Relaxed structures: AcHO2

Films of AcHO2 with (100) faces were cut to different thicknesses. Each has the bulk's composition, and bare surfaces. Indices refer to the conventional cell of the ordered crystal (P21/m). The in-plane lattice was held at the bulk's, and all atoms relaxed.

The (100) surface of AcHO2 (P21/m), 4.3 Å film, relaxed in HSE06:
8
Lattice="4.0983 0 0 0 6.6723 0 0 0 17.1439" pbc="T T F"
H 3.074 5.814 6.52
O 3.074 5.414 7.391
O 3.074 2.301 7.572
Ac 1.025 3.539 7.947
Ac 3.074 0.582 9.196
O 1.025 1.82 9.572
O 1.025 5.379 9.752
H 1.025 4.979 10.623

The (100) surface of AcHO2 (P21/m), 4.3 Å film, relaxed in PBEsol:
8
Lattice="4.0578 0 0 0 6.6191 0 0 0 17.1439" pbc="T T F"
H 3.043 5.798 6.539
O 3.043 5.36 7.408
O 3.043 2.255 7.561
Ac 1.014 3.518 7.934
Ac 3.043 0.57 9.21
O 1.014 1.833 9.583
O 1.014 5.347 9.736
H 1.014 4.909 10.605

The (100) surface of AcHO2 (P21/m), 4.3 Å film, relaxed in r2SCAN:
8
Lattice="4.1028 0 0 0 6.6775 0 0 0 17.1439" pbc="T T F"
H 3.077 5.842 6.533
O 3.077 5.415 7.395
O 3.077 2.284 7.56
Ac 1.026 3.544 7.929
Ac 3.077 0.58 9.215
O 1.026 1.84 9.584
O 1.026 5.387 9.749
H 1.026 4.959 10.611

The (100) surface of AcHO2 (P21/m), 8.7 Å film, relaxed in HSE06:
16
Lattice="4.0983 0 0 0 6.6723 0 0 0 21.4767" pbc="T T F"
H 3.074 5.908 6.519
O 3.074 5.409 7.338
O 3.074 2.365 7.601
Ac 1.025 3.607 7.879
Ac 3.074 0.608 9.257
O 1.025 5.462 9.643
O 1.025 2.006 9.71
H 1.025 5.258 10.58
H 3.074 4.26 10.897
O 3.074 0.839 11.767
O 3.074 4.055 11.834
Ac 1.025 2.237 12.22
Ac 3.074 5.91 13.598
O 1.025 0.48 13.876
O 1.025 4.108 14.139
H 1.025 3.61 14.958

The (100) surface of AcHO2 (P21/m), 8.7 Å film, relaxed in PBEsol:
16
Lattice="4.0578 0 0 0 6.6191 0 0 0 21.4767" pbc="T T F"
H 3.043 5.875 6.559
O 3.043 5.336 7.369
O 3.043 2.306 7.605
Ac 1.014 3.566 7.889
Ac 3.043 0.573 9.274
O 1.014 1.981 9.716
O 1.014 5.388 9.67
H 1.014 5.19 10.624
H 3.043 4.252 10.852
O 3.043 0.842 11.761
O 3.043 4.053 11.807
Ac 1.014 2.25 12.202
Ac 3.043 5.875 13.588
O 1.014 0.517 13.872
O 1.014 4.105 14.108
H 1.014 3.567 14.918

The (100) surface of AcHO2 (P21/m), 8.7 Å film, relaxed in r2SCAN:
16
Lattice="4.1028 0 0 0 6.6775 0 0 0 21.4767" pbc="T T F"
H 3.077 5.92 6.531
O 3.077 5.395 7.337
O 3.077 2.339 7.586
Ac 1.026 3.597 7.867
Ac 3.077 0.585 9.262
O 1.026 2 9.708
O 1.026 5.443 9.66
H 1.026 5.249 10.603
H 3.077 4.276 10.874
O 3.077 0.847 11.769
O 3.077 4.081 11.817
Ac 1.026 2.262 12.214
Ac 3.077 5.928 13.61
O 1.026 0.508 13.89
O 1.026 4.13 14.14
H 1.026 3.605 14.946

The (100) surface of AcHO2 (P21/m), 17.3 Å film, relaxed in HSE06:
32
Lattice="4.0983 0 0 0 6.6723 0 0 0 30.1425" pbc="T T F"
H 3.074 5.931 6.492
O 3.074 5.425 7.306
O 3.074 2.378 7.566
Ac 1.025 3.623 7.837
Ac 3.074 0.626 9.233
O 1.025 5.477 9.611
O 1.025 2.021 9.662
H 1.025 5.27 10.548
H 3.074 4.313 10.849
O 3.074 0.91 11.751
O 3.074 4.068 11.776
Ac 1.025 2.312 12.147
Ac 3.074 5.955 13.634
O 1.025 0.68 14.014
O 1.025 4.2 14.008
H 1.025 3.955 14.935
H 3.074 3.011 15.207
O 3.074 2.766 16.134
O 3.074 6.286 16.128
Ac 1.025 1.011 16.509
Ac 3.074 4.654 17.996
O 1.025 2.898 18.366
O 1.025 6.056 18.392
H 1.025 2.653 19.294
H 3.074 1.695 19.595
O 3.074 1.489 20.531
O 3.074 4.945 20.48
Ac 1.025 6.34 20.91
Ac 3.074 3.343 22.306
O 1.025 4.588 22.577
O 1.025 1.541 22.836
H 1.025 1.035 23.65

The (100) surface of AcHO2 (P21/m), 17.3 Å film, relaxed in PBEsol:
32
Lattice="4.0578 0 0 0 6.6191 0 0 0 30.1425" pbc="T T F"
H 3.043 5.899 6.564
O 3.043 5.354 7.37
O 3.043 2.319 7.604
Ac 1.014 3.582 7.881
Ac 3.043 0.589 9.282
O 1.014 1.993 9.703
O 1.014 5.402 9.67
H 1.014 5.201 10.624
H 3.043 4.278 10.836
O 3.043 0.898 11.776
O 3.043 4.046 11.783
Ac 1.014 2.302 12.168
Ac 3.043 5.893 13.645
O 1.014 0.673 14.023
O 1.014 4.151 14.033
H 1.014 3.916 14.979
H 3.043 2.994 15.164
O 3.043 2.76 16.11
O 3.043 6.237 16.12
Ac 1.014 1.017 16.498
Ac 3.043 4.608 17.974
O 1.014 2.864 18.36
O 1.014 6.012 18.366
H 1.014 2.632 19.307
H 3.043 1.71 19.518
O 3.043 4.917 20.44
O 3.043 1.508 20.472
Ac 1.014 6.321 20.861
Ac 3.043 3.329 22.261
O 1.014 4.591 22.539
O 1.014 1.556 22.772
H 1.014 1.012 23.578

The (100) surface of AcHO2 (P21/m), 17.3 Å film, relaxed in r2SCAN:
32
Lattice="4.1028 0 0 0 6.6775 0 0 0 30.1425" pbc="T T F"
H 3.077 5.942 6.503
O 3.077 5.409 7.303
O 3.077 2.349 7.55
Ac 1.026 3.609 7.824
Ac 3.077 0.599 9.236
O 1.026 5.455 9.625
O 1.026 2.011 9.66
H 1.026 5.258 10.568
H 3.077 4.305 10.821
O 3.077 0.905 11.75
O 3.077 4.077 11.757
Ac 1.026 2.318 12.144
Ac 3.077 5.949 13.634
O 1.026 0.679 14.014
O 1.026 4.19 14.024
H 1.026 3.961 14.96
H 3.077 3.01 15.183
O 3.077 2.781 16.118
O 3.077 6.292 16.128
Ac 1.026 1.023 16.508
Ac 3.077 4.653 17.998
O 1.026 2.894 18.385
O 1.026 6.066 18.393
H 1.026 2.666 19.321
H 3.077 1.713 19.574
O 3.077 1.517 20.517
O 3.077 4.96 20.483
Ac 1.026 6.372 20.907
Ac 3.077 3.362 22.319
O 1.026 4.622 22.593
O 1.026 1.562 22.839
H 1.026 1.029 23.64
